Computed properties of Ag2LiGaF6 (Fm-3m)

This crystal was built from K2LiGaF6 (Fm-3m) by replacing K by Ag.

r2SCAN: meta-GGA DFT (our DFT code), gave the structure
HSE06: hybrid DFT (our DFT code), at the r2SCAN geometry
PBEsol: plane-wave DFT (our DFT code), relaxed for itself
SevenNet-0: machine-learned potential, relaxed for itself

Computing times, on virtual CPUs of a shared AMD EPYC server
Method | k-points | One run
r2SCAN (our DFT code) | 5×5×5 | 15 s on 1 CPU
PBEsol (our DFT code) | 5×5×5 | 11 s on 1 CPU
MS2 (GPAW) | 5×5×5 | not given
MVS (VASP) | 5×5×5 | not given
HSE06 (our DFT code) | 3×3×3 | 29 s on 1 CPU
DD-r2SCANH (our DFT code) | 3×3×3 | 38 s on 1 CPU
HSE06+BSE (VASP) | 4×4×4 | not given
SevenNet-0 | n/a | under 1 s on 1 CPU
One run is the wall time to compute the 10-atom cell from scratch, at fixed geometry with those k-points, plus any analysis of its bands, orbitals and charges, which differs between methods. One run of DD-r2SCANH (our DFT code) leaves out the run for its permittivity. The time of a method with +BSE in its name includes its semilocal bands and screening, but not the run whose gap it borrows.

A machine-learned potential finds that this structure, once disturbed, distorts and gains at least 14 meV per atom.

Property | Method and value
Band gap (eV) | r2SCAN gives 2.64, HSE06 gives 4.19, PBEsol gives 1.85
Formation energy (eV/atom) | r2SCAN gives −2.298, PBEsol gives −2.001, SevenNet-0 gives −2.015
Volume per atom (Å³) | r2SCAN gives 11.55, PBEsol gives 11.59, SevenNet-0 gives 12.56
Mean static permittivity | r2SCAN gives 12.7, PBEsol gives 18.3
Bulk modulus (GPa) | PBEsol gives 72, SevenNet-0 gives 59
Harmonic-mean electron mass (m_e) | r2SCAN gives 0.473, PBEsol gives 0.440
Long-wavelength refractive index | r2SCAN gives 1.64, PBEsol gives 1.73

In r2SCAN the gap is indirect; the valence edge is mainly Ag d; the conduction edge is mainly Ag s. The hybrid DD-r2SCANH in our DFT code disagrees on the band gap, giving 6.67 eV. Excitons were added by the Bethe-Salpeter equation (HSE06+BSE, in VASP), on r2SCAN bands moved rigidly to the gap of HSE06. In tests, such excitons' binding energies lay 10 to 90% above those of published calculations. The ions are held still. In a polar crystal their screening weakens the real binding, at times severalfold if it is well under 1 eV. The equation's k-mesh and limited bands can put its refractive index 5% off, or 10% near the absorption edge. HSE06's gap is often 1 to 3 eV too narrow in a wide-gap crystal, and about 1 eV in a thin film, which puts the excitons too low by as much, and an index up to 15% too high. In HSE06+BSE, the lowest direct exciton's binding energy is 1.66 eV and the mean refractive index at 589 nm is 1.69. The binding energy counts from the smallest direct gap, and that exciton is dark or weak.

At 0 K, r2SCAN finds it unstable, with imaginary vibration at the zone centre (down to 99i cm⁻¹).

data_Ag2LiGaF6
_symmetry_space_group_name_H-M 'Fm-3m'
_symmetry_Int_Tables_number 225
_cell_length_a 7.73
_cell_length_b 7.73
_cell_length_c 7.73
_cell_angle_alpha 90
_cell_angle_beta 90
_cell_angle_gamma 90
loop_
_atom_site_label
_atom_site_fract_x
_atom_site_fract_y
_atom_site_fract_z
Li1 0 0 0
F1 0 0 0.256
Ag1 0.25 0.25 0.25
Ga1 0 0 0.5

Li has 6 F at 1.98 Å; Ga has 6 F at 1.89 Å.